Monoclinic Mg5S4Se from first principles

This crystal was derived from Ca5S4Se (C2/m) by replacing Ca by Mg.

How was it computed?
Structure relaxed by r2SCAN in our DFT code. Relaxed separately: the hybrid HSE06 (our DFT code), PBEsol (our DFT code) and the machine-learned potential PET-OMat-S.

Computing times, on virtual CPUs of a shared AMD EPYC server
Method | k-points | One run
r2SCAN (our DFT code) | 6×6×6 | 66 s on 1 CPU
PBEsol (our DFT code) | 6×6×6 | 35 s on 1 CPU
r2SCAN+rVV10 (VASP) | 6×6×6 | not given
mTASK (VASP) | 6×6×6 | not given
HSE06 (our DFT code) | 4×4×4 | 45 s on 2 CPUs
PET-OMat-S | n/a | under 1 s on 1 CPU
One run is the wall time to compute the 10-atom cell from scratch, at fixed geometry with those k-points, plus any analysis of its bands, orbitals and charges, which differs between methods. Semilocal runs correct the energies, forces and stresses of HSE06 (our DFT code) for a coarse k-mesh, and a single run's time leaves them out.

The formation energy's elemental references include the S8 molecule. The HSE06 k-mesh is coarse, which can put its gap about 0.1 eV off.

Where are the atoms?
data_Mg5S4Se
_symmetry_space_group_name_H-M 'C2/m'
_symmetry_Int_Tables_number 12
_cell_length_a 12.332
_cell_length_b 3.718
_cell_length_c 9.111
_cell_angle_alpha 90
_cell_angle_beta 119.5
_cell_angle_gamma 90
loop_
_atom_site_label
_atom_site_fract_x
_atom_site_fract_y
_atom_site_fract_z
S1 0.1995 0 0.2978
S2 0.3996 0 0.0976
Mg1 0 0 0
Mg2 0.797 0 0.1936
Mg3 0.6037 0 0.3949
Se1 0 0 0.5

What does the calculation predict?
Band gap (eV): r2SCAN gives 3.09, HSE06 gives 3.37, PBEsol gives 2.35
Formation energy (eV/atom): r2SCAN gives −1.641, HSE06 gives −1.547, PBEsol gives −1.444, PET-OMat-S gives −1.386
Volume per atom (Å³): r2SCAN gives 18.18, HSE06 gives 18.09, PBEsol gives 17.96, PET-OMat-S gives 18.45
Mean static permittivity: PBEsol gives 15.6
Bulk modulus (GPa): PBEsol gives 75, PET-OMat-S gives 71
Mean electronic permittivity: PBEsol gives 5.76
Shear modulus (GPa): PBEsol gives 52, PET-OMat-S gives 49

In r2SCAN the gap is indirect; the valence edge is mainly Se p and S p; the conduction edge is mainly Mg s. mTASK in the program VASP disagrees on the band gap, giving 4.99 eV.

What is known of its stability?
At 0 K, r2SCAN finds no imaginary vibration at the zone centre.